Tetragonal MoRuCo2 from first principles

MoRuCo2 was derived from TaRuCo2 (I4/mmm) by replacing Ta by Mo.

Method
We optimised the atoms and lattice with plane-wave PBEsol in VASP, keeping the symmetry. We then ran r2SCAN (Quantum ESPRESSO) on the result. For comparison we relaxed it with the machine-learned potential SevenNet-0.

Computing times, on virtual CPUs of a shared Intel Xeon server
Method | k-points | One run
PBEsol (VASP) | 14×14×14 | not given
MVS (VASP) | 14×14×14 | not given
r2SCAN (Quantum ESPRESSO) | 14×14×14 | 11 min on 8 CPUs
RPA@r2SCAN (VASP) | n/a | not given
SevenNet-0 | n/a | under 1 s on 1 CPU
One run is the wall time to compute the 4-atom cell from scratch, at fixed geometry with those k-points, plus any analysis of its bands, orbitals and charges, which differs between methods. The RPA's time for a cell covers about twenty starts of its program, on the primitive cell and several k-meshes, which count as one run.

The properties listed below are for a state with no moment on Co. The Fermi velocity is from interpolated bands, which at times puts it 10 to 20% too low. The density of states is a broadened average over interpolated bands, and can be 20% or more from the value at the Fermi level itself.

Structure
The crystal is tetragonal (I4/mmm). Its primitive cell in extended XYZ format, in Å:
4
Lattice="1.8145 -1.8145 3.663 -1.8145 1.8145 3.663 -1.8145 -1.8145 -3.663" pbc="T T T"
Co 0 -1.814 1.831
Co -1.814 0 1.831
Ru 0 0 3.663
Mo 0 0 0

Stability
At 0 K, SevenNet-0 finds it unstable, with imaginary vibration in a supercell of 32 atoms (down to 32i cm⁻¹). The RPA's numerical error is about 5 meV per atom in a crystal with a clear gap and 15 in one without, or at times three times that, so it doesn't resolve smaller differences. Its formation energies count from magnetic elements whose own energies can be 0.1 to 0.2 eV per atom off. In RPA@r2SCAN (VASP), at the PBEsol geometry and so with some strain energy, this crystal's formation energy from the elements is 0.116 eV/atom.

Properties
Property | Method and value
Formation energy (eV/atom) | PBEsol gives 0.011, SevenNet-0 gives −0.089
Volume per atom (Å³) | PBEsol gives 12.06, SevenNet-0 gives 12.57
Bulk modulus (GPa) | SevenNet-0 gives 277
Density of states at E_F (states/eV per atom) | PBEsol gives 1.15, r2SCAN gives 1.05
Mean Fermi velocity (10⁵ m/s) | PBEsol gives 2.6, r2SCAN gives 2.7

It has no band gap in PBEsol, and the states at the Fermi level are mainly Co d and Ru d.